BaMgF2Cl2 (R-3m)

This crystal was modelled from BaSrF2Cl2 (R-3m; itself made from SrF2 by substitution) by replacing Sr by Ca, then replacing Ca by Mg.

Method
Structure relaxed by PBE in the program VASP. Relaxed separately: the machine-learned potential PET-MAD-S 1.6.

Computing times, on virtual CPUs of a shared server
Method | k-points | One run
PBE (VASP) | 7×7×7 | 1.8 min on 1 CPU
PET-MAD-S 1.6 | n/a | under 1 s on 1 CPU
One run is the wall time to compute the 6-atom cell from scratch, at fixed geometry with those k-points, plus any analysis of its bands, orbitals and charges, which differs between methods.

A machine-learned potential finds that this structure, once disturbed, distorts and gains at least 480 meV per atom.

Structure
The crystal is trigonal (R-3m). Its primitive cell in JSON:
{"lattice_angstrom": [[-3.8533, 0.0, 0.0], [1.9266, -3.337, 0.0], [1.9266, 1.1123, 10.7442]], "species": ["F", "F", "Cl", "Cl", "Mg", "Ba"], "fractional": [[0.7086, 0.3543, 0.0629], [0.2914, 0.6457, 0.9371], [0.2119, 0.106, 0.3179], [0.7881, 0.894, 0.6821], [0.0, 0.0, 0.0], [0.0, 0.5, 0.5]]}

Ba has 6 Cl at 2.96 Å; Mg has 6 F at 2.33 Å.

Properties
Method | Band gap (eV) | Formation energy (eV/atom) | Volume per atom (Å³) | Harmonic-mean electron mass (m_e)
PBE | 2.62 | −2.462 | 23.03 | 0.870
PET-MAD-S 1.6 | n/a | −2.754 | 22.28 | n/a

In PBE the gap is direct; the valence edge is mainly F p; the conduction edge is mainly Ba d.

Stability
At 0 K, PET-MAD-S 1.6 finds it unstable against strain.